Orthorhombic CaV2O4 from first principles

The starting structure is Materials Project mp-504712.

VASP relaxed the atoms and the lattice in PBE+U, with PBE PAW potentials (O, Ca_pv, V_pv), a 520 eV cutoff, Gaussian smearing of 0.05 eV, U = 3.25 eV on V d and 3×7×2 k-points along the computed cell's own vectors. r2SCAN was run once at that geometry, with no U, from the same starting spins. The spins are collinear and spin–orbit coupling is left out, so no moment has an orbital part. An atom's moment is the part within a sphere round it, so the atoms' moments needn't add up to the cell's. In a test, such moments on V to Ni lay typically 0.2 to 0.4 μB from measured ordered moments. In a test, a search of spin orders like the one below ended with antiparallel spins for three in four known antiferromagnets, and with parallel ones for seven in eight ferromagnets.

Computing times, on virtual CPUs of a shared server
Method | k-points | Work | Runs | Total CPU time
PBE+U (VASP) | 3×7×2 | 1 cell of 28 atoms, relaxed | 10 | 11 h
r2SCAN (VASP) | 3×7×2 | 1 cell of 28 atoms, fixed geometry | 1 | 8.2 h
A total includes any relaxation, mostly from another method's geometry, and further runs for band edges, spin states, other properties or references, whose cells and meshes can differ.

The PBE+U formation energy is against the pure elements, each relaxed by the same method but with no U on V. It includes the fitted corrections of Wang et al. (2021) that the Materials Project uses: −0.687 eV for each O and −1.700 eV for each V. In a test on known compounds, such values lay typically 0.05 eV per atom from measured enthalpies, and over 0.18 in one case of ten. It doesn't show whether the crystal is stable against other compounds.

The crystal is orthorhombic (Pnma). Its 28-atom cell in extended XYZ format, in Å:
28
Lattice="9.2841 0 0 0 3.0966 0 0 0 10.8169" pbc="T T T"
O 6.592 0.774 3.627
O 2.692 2.322 7.19
O 1.95 0.774 1.782
O 7.334 2.322 9.035
O 5.752 0.774 0.258
O 3.532 2.322 10.559
O 1.11 0.774 5.15
O 8.174 2.322 5.666
O 4.834 0.774 8.459
O 4.45 2.322 2.358
O 0.192 0.774 7.766
O 9.092 2.322 3.051
O 8.548 0.774 0.795
O 0.736 2.322 10.022
O 3.906 0.774 4.613
O 5.378 2.322 6.204
Ca 6.991 0.774 7.064
Ca 2.293 2.322 3.753
Ca 2.349 0.774 9.161
Ca 6.935 2.322 1.655
V 8.645 0.774 9.603
V 0.639 2.322 1.213
V 4.003 0.774 6.622
V 5.281 2.322 4.195
V 8.549 0.774 4.273
V 0.735 2.322 6.544
V 3.907 0.774 1.135
V 5.377 2.322 9.682

Spin moments in μB, in the same order of atoms:
PBE+U: 0.02 0.02 −0.02 −0.02 0.00 0.00 0.00 0.00 0.01 0.01 −0.01 −0.01 −0.01 −0.01 0.01 0.01 0.00 0.00 0.00 0.00 1.90 1.90 −1.90 −1.90 −1.88 −1.88 1.88 1.88
r2SCAN: 0.01 0.01 −0.01 −0.01 0.00 0.00 0.00 0.00 0.01 0.01 −0.01 −0.01 0.00 0.00 0.00 0.00 0.00 0.00 0.00 0.00 1.85 1.85 −1.85 −1.85 −1.82 −1.82 1.82 1.82

Property | Method and value
Net spin moment of the 28-atom cell | PBE+U gives 0.00 μB, r2SCAN gives 0.00 μB
Formation energy | PBE+U gives −2.810 eV/atom
Volume | PBE+U gives 11.11 Å³ per atom

In PBE+U the state given has antiparallel spins that cancel, and a gap at the computed k-points. Its spins started with sizes of 3 μB on V. The crystal was first relaxed from a start with parallel spins, and two other patterns of signs were then tried at that geometry. The lower lay 161 meV per atom of V below the first state, so it was relaxed in its turn and is the one given. The first had parallel spins, with a net moment of 16.00 μB for this cell. An order that wasn't tried may lie lower. The relaxation kept the symmetry of the atoms and their starting spins. Any distortions of under 0.02 Å were then averaged out.

The measured lattice constant b is 3.01 Å (Crystallography Open Database entry 1009036, 1956; the middle of 3 reports), while PBE+U gives 3.097 Å. The measured lattice constant a is 9.2 Å (Crystallography Open Database entry 1008146, 1955; the middle of 3 reports), while PBE+U gives 9.284 Å. The measured lattice constant c is 10.66 Å (Crystallography Open Database entry 1008146, 1955; the middle of 3 reports), while PBE+U gives 10.817 Å. The measured ordered moment of V is 1.06 μB at 4 K (quoted by Niazi et al., 2009; it includes the orbital moment), while PBE+U gives 1.90 μB.